Relaxed structures: TiWAl6

One point defect at a time was put into TiWAl6: W vacancy; Ti-on-W antisite. The perfect cell has 32 atoms. Its lattice was held, and the atoms relaxed.

A neutral W vacancy in TiWAl6 (P4/mmm), 32-atom cell, relaxed in PBE (VASP):
{"group": "I4/mmm", "cell": {"a": 7.64, "c": 16.916}, "sites": [["Al", "4d", 0, 0.5, 0.25], ["Al", "4e", 0, 0, 0.247], ["Al", "8h", 0.2407, 0.2407, 0], ["Al", "16n", 0, 0.2483, 0.3756], ["Al", "16n", 0, 0.2541, 0.126], ["Ti", "8f", 0.25, 0.25, 0.25], ["W", "2b", 0, 0, 0.5], ["W", "4c", 0, 0.5, 0]]}

A neutral Ti-on-W antisite in TiWAl6 (P4/mmm), 32-atom cell, relaxed in PBE (VASP):
{"group": "I4/mmm", "cell": {"a": 7.64, "c": 16.916}, "sites": [["Al", "4d", 0, 0.5, 0.25], ["Al", "4e", 0, 0, 0.2493], ["Al", "8h", 0.2495, 0.2495, 0], ["Al", "16n", 0, 0.2497, 0.3745], ["Al", "16n", 0, 0.2505, 0.1245], ["Ti", "2a", 0, 0, 0], ["Ti", "8f", 0.25, 0.25, 0.25], ["W", "2b", 0, 0, 0.5], ["W", "4c", 0, 0.5, 0]]}
